Trigonal Si5GeSn4 from first principles

The starting structure is that of Si (Fd-3m), with 1/10 of the Si replaced by Ge and 2/5 of the Si replaced by Sn in one ordered arrangement.

Method
Structure relaxed by PBEsol in the program VASP. Relaxed separately: the machine-learned potential PET-OMat-S.

Computing times, on virtual CPUs of a shared server
Method | k-points | One run
PBEsol (VASP) | 9×9×9 | 4.2 min on 6 CPUs
r2SCAN (VASP) | 9×9×9 | 9.2 min on 12 CPUs
PET-OMat-S | n/a | under 1 s on 1 CPU
One run is the wall time to compute the 10-atom cell from scratch, at fixed geometry with those k-points, plus any analysis of its bands, orbitals and charges, which differs between methods.

The density of states is a broadened average over interpolated bands, and can be 20% or more from the value at the Fermi level itself. The hardness isn't simulated, but is estimated as 0.151 times the shear modulus, by Teter's empirical rule. In tests on known covalent crystals, that was typically within 20% of the measured hardness, and at times 50% off. It leaves out the hardening of real samples by alloying, dopants and other defects.

Structure
The crystal is trigonal (R3m). Its primitive cell in extended XYZ format, in Å:
10
Lattice="2.0896 3.6192 0 -2.0896 3.6192 0 0 -2.4128 17.0354" pbc="T T T"
Si 0 0 2.777
Si 0 0 5.118
Si 0 4.826 9.368
Si 0 4.826 11.712
Si 0 0 15.199
Ge 0 2.413 8.666
Sn 0 4.826 1.88
Sn 0 2.413 6.015
Sn 0 0 12.607
Sn 0 2.413 16.094

Properties
Property | PBEsol | PET-OMat-S
Formation energy (eV/atom) | 0.116 | 0.126
Bulk modulus (GPa) | n/a | 55
Vickers hardness estimate (GPa) | n/a | 5.5
Density of states within 0.4 eV of E_F (states/eV per atom) | 0.06 | n/a
Shear modulus (GPa) | n/a | 36

The tight-binding model GFN1-xTB disagrees on the Vickers hardness estimate, giving 3.5 GPa.

Stability
At 0 K, local-orbital PBE in the program CP2K finds no imaginary vibration at the zone centre. In PBEsol it is unstable against its elements.